Relaxed structures: InAlAsSb

Films of InAlAsSb with (11-20) faces were cut to different thicknesses. Each has the bulk's composition, and bare surfaces. Indices refer to the conventional cell of the ordered crystal (R3m). The in-plane lattice was held at the bulk's, and all atoms relaxed.

The (11-20) surface of InAlAsSb (R3m), 6.5 Å film, relaxed in PBEsol (VASP):
12
Lattice="7.5324 0.0002 0 -2.4618 7.0402 0 0 0 17.3064" pbc="T T F"
Sb 1.223 4.254 6.059
As 6.388 0.967 6.442
In 1.563 6.922 6.811
Al -1.09 3.349 7.07
Al 7.202 0.159 8.653
Sb 2.233 0.964 8.653
In 2.363 3.772 8.653
As 4.956 4.604 8.653
Al -1.09 3.349 10.236
In 1.563 6.922 10.495
As 6.388 0.967 10.865
Sb 1.223 4.254 11.247
